Crystal record: Pb2HgSnSe4 (P2/m)

Pb2HgSnSe4 was modelled from Pb2CdSnTe4 (P2/m) by replacing Cd by Hg, then replacing Te by Se.

How was it computed?
VASP relaxed the cell in r2SCAN, with PBE PAW potentials (Se, Sn_d, Hg, Pb_d), a 450 eV cutoff, Gaussian smearing of 0.1 eV. That geometry also served for the hybrid HSE06 (VASP). A copy was also relaxed with PBEsol (GPAW) and the machine-learned potential PET-MAD-S 1.6.

Computing times, on virtual CPUs of a shared Intel Xeon server
Method | k-points | One run
r2SCAN (VASP) | 5×9×5 | not given
r2SCAN (GPAW) | 5×9×5 | 5.7 min on 8 CPUs
PBEsol (GPAW) | 5×9×5 | 2.2 min on 8 CPUs
r2SCAN-L (VASP) | 5×9×5 | not given
HSE06 (VASP) | 6×8×6 | not given
PET-MAD-S 1.6 | n/a | under 1 s on 1 CPU
One run is the wall time to compute the 8-atom cell from scratch, at fixed geometry with those k-points, plus any analysis of its bands, orbitals and charges, which differs between methods. HSE06 (VASP) takes its exact exchange from every second k-point along each axis.

A machine-learned potential finds that this structure, once disturbed, distorts and gains at least 6 meV per atom. HSE06 tends to make a metal's bands too wide and its moments too large, so a GGA is often nearer to measurement. The density of states is a broadened average over interpolated bands, and can be 20% or more from the value at the Fermi level itself.

Where are the atoms?
The crystal is monoclinic (P2/m). Its primitive cell in extended XYZ format, in Å:
8
Lattice="7.3806 0 -0.0243 0 4.263 0 -2.5097 0 6.9704" pbc="T T T"
Hg -1.255 2.132 3.485
Sn 2.435 0 3.473
Se -0.069 0 5.116
Se 4.94 0 1.83
Se 1.217 2.132 1.799
Se 3.654 2.132 5.147
Pb 0 0 0
Pb 3.69 2.132 -0.012

What does the calculation predict?
Property | r2SCAN | HSE06 | PBEsol | PET-MAD-S 1.6
Formation energy (eV/atom) | −0.449 | n/a | −0.393 | −0.468
Volume per atom (Å³) | 27.38 | n/a | 26.32 | 27.52
Bulk modulus (GPa) | n/a | n/a | n/a | 51
Density of states within 0.4 eV of E_F (states/eV per atom) | 0.17 | 0.10 | 0.21 | n/a

It has no band gap in r2SCAN. It has none in HSE06 either.

What is known of its stability?
At 0 K, PET-MAD-S 1.6 finds no imaginary vibration in a supercell of 16 atoms.